Relaxed structures: BP

In BP, a fraction x of the B atoms was replaced by Ga. Every composition used one cell of 8 atoms with 4 of these sites, and the atoms and the lattice relaxed.

BP (F-43m), relaxed in r2SCAN+D3(BJ) (GPAW):
{"group": "F-43m", "cell": {"a": 4.519}, "sites": [["B", "4a", 0, 0, 0], ["P", "4c", 0.25, 0.25, 0.25]]}

GaB3P4 (P-43m), relaxed in r2SCAN+D3(BJ) (GPAW):
{"group": "P-43m", "cell": {"a": 4.778}, "sites": [["B", "3c", 0, 0.5, 0.5], ["Ga", "1a", 0, 0, 0], ["P", "4e", 0.2685, 0.2685, 0.2685]]}

GaBP2 (P-4m2), relaxed in r2SCAN+D3(BJ) (GPAW):
{"group": "P-4m2", "cell": {"a": 3.483, "c": 5.159}, "sites": [["B", "1c", 0.5, 0.5, 0.5], ["Ga", "1a", 0, 0, 0], ["P", "2g", 0, 0.5, 0.7088]]}

Ga3BP4 (P-43m), relaxed in r2SCAN+D3(BJ) (GPAW):
{"group": "P-43m", "cell": {"a": 5.229}, "sites": [["B", "1b", 0.5, 0.5, 0.5], ["Ga", "3d", 0, 0, 0.5], ["P", "4e", 0.2734, 0.2734, 0.7266]]}

GaP (F-43m), relaxed in PBEsol (VASP):
{"group": "F-43m", "cell": {"a": 5.437}, "sites": [["Ga", "4a", 0, 0, 0], ["P", "4c", 0.25, 0.25, 0.25]]}
